Relaxed structures: BaRu2As2

Films of BaRu2As2 with (101) faces were cut to different thicknesses. Each has the bulk's composition, and bare surfaces. Indices refer to the conventional cell of the ordered crystal (I4/mmm). The in-plane lattice was held at the bulk's, and all atoms relaxed.

The (101) surface of BaRu2As2 (I4/mmm), 4.0 Å film, relaxed in PBE (VASP):
5
Lattice="4.195 0 0 -2.0975 6.5124 0 0 0 15.7854" pbc="T T F"
As 2.098 1.194 6.425
Ru 0 2.208 7.029
Ba 2.098 5.161 7.893
Ru 2.098 1.602 8.756
As 0 2.616 9.36

The (101) surface of BaRu2As2 (I4/mmm), 7.9 Å film, relaxed in PBE (VASP):
10
Lattice="4.195 0 0 -2.0975 6.5124 0 0 0 19.7569" pbc="T T F"
As 2.098 1.33 6.505
Ru 0 2.332 7.07
Ba 2.098 5.278 7.704
Ru 2.098 1.622 8.916
As 0 2.811 9.416
As 0 6.16 10.341
Ru 0 0.837 10.841
Ba 2.098 3.694 12.053
Ru 2.098 0.128 12.686
As 0 1.129 13.252

The (101) surface of BaRu2As2 (I4/mmm), 11.9 Å film, relaxed in PBE (VASP):
15
Lattice="4.195 0 0 -2.0975 6.5124 0 0 0 23.7283" pbc="T T F"
As 2.098 1.221 6.497
Ru 0 2.234 7.036
Ba 2.098 5.278 7.745
Ru 2.098 1.594 8.902
As 0 2.799 9.354
As 0 6.239 10.461
Ru 0 0.896 10.874
Ba 2.098 3.81 11.864
Ru 2.098 0.212 12.855
As 0 1.381 13.267
As 0 4.821 14.375
Ru 2.098 6.026 14.826
Ba 2.098 2.343 15.983
Ru 0 5.387 16.693
As 2.098 6.4 17.231
